Relaxed structures: Nb3Ge

In Nb3Ge, one Ge atom in 8 was replaced by Co or Ni. All runs used one cell of 32 atoms, in which the atoms and the lattice relaxed.

Nb3Ge (Pm-3n), relaxed in HISS:
{"group": "Pm-3n", "cell": {"a": 5.123}, "sites": [["Ge", "2a", 0, 0, 0], ["Nb", "6c", 0, 0.5, 0.25]]}

Co substituting for Ge in Nb3Ge (Pm-3n), 1 in 8, relaxed in r2SCAN:
{"group": "Im-3", "cell": {"a": 10.271}, "sites": [["Co", "2a", 0, 0, 0], ["Ge", "6b", 0, 0, 0.5], ["Ge", "8c", 0.25, 0.25, 0.25], ["Nb", "24g", 0, 0.2474, 0.3736], ["Nb", "24g", 0, 0.2496, 0.1227]]}

Co substituting for Ge in Nb3Ge (Pm-3n), 1 in 8, relaxed in PBEsol:
{"group": "Im-3", "cell": {"a": 10.187}, "sites": [["Co", "2a", 0, 0, 0], ["Ge", "6b", 0, 0, 0.5], ["Ge", "8c", 0.25, 0.25, 0.25], ["Nb", "24g", 0, 0.2478, 0.3736], ["Nb", "24g", 0, 0.2488, 0.1232]]}

Co substituting for Ge in Nb3Ge (Pm-3n), 1 in 8, relaxed in HISS:
{"group": "Im-3", "cell": {"a": 10.222}, "sites": [["Co", "2a", 0, 0, 0], ["Ge", "6b", 0, 0, 0.5], ["Ge", "8c", 0.25, 0.25, 0.25], ["Nb", "24g", 0, 0.246, 0.373], ["Nb", "24g", 0, 0.2518, 0.1216]]}

Co substituting for Ge in Nb3Ge (Pm-3n), 1 in 8, relaxed in HSE06:
{"group": "Im-3", "cell": {"a": 10.234}, "sites": [["Co", "2a", 0, 0, 0], ["Ge", "6b", 0, 0, 0.5], ["Ge", "8c", 0.25, 0.25, 0.25], ["Nb", "24g", 0, 0.2463, 0.3731], ["Nb", "24g", 0, 0.251, 0.122]]}

Ni substituting for Ge in Nb3Ge (Pm-3n), 1 in 8, relaxed in r2SCAN:
{"group": "Im-3", "cell": {"a": 10.276}, "sites": [["Ge", "6b", 0, 0, 0.5], ["Ge", "8c", 0.25, 0.25, 0.25], ["Nb", "24g", 0, 0.2478, 0.3733], ["Nb", "24g", 0, 0.2507, 0.1232], ["Ni", "2a", 0, 0, 0]]}

Ni substituting for Ge in Nb3Ge (Pm-3n), 1 in 8, relaxed in PBEsol:
{"group": "Im-3", "cell": {"a": 10.192}, "sites": [["Ge", "6b", 0, 0, 0.5], ["Ge", "8c", 0.25, 0.25, 0.25], ["Nb", "24g", 0, 0.2482, 0.3734], ["Nb", "24g", 0, 0.2497, 0.1238], ["Ni", "2a", 0, 0, 0]]}

Ni substituting for Ge in Nb3Ge (Pm-3n), 1 in 8, relaxed in HISS:
{"group": "Im-3", "cell": {"a": 10.233}, "sites": [["Ge", "6b", 0, 0, 0.5], ["Ge", "8c", 0.25, 0.25, 0.25], ["Nb", "24g", 0, 0.2461, 0.3728], ["Nb", "24g", 0, 0.2544, 0.1218], ["Ni", "2a", 0, 0, 0]]}

Ni substituting for Ge in Nb3Ge (Pm-3n), 1 in 8, relaxed in HSE06:
{"group": "Im-3", "cell": {"a": 10.244}, "sites": [["Ge", "6b", 0, 0, 0.5], ["Ge", "8c", 0.25, 0.25, 0.25], ["Nb", "24g", 0, 0.2464, 0.3732], ["Nb", "24g", 0, 0.2531, 0.1222], ["Ni", "2a", 0, 0, 0]]}
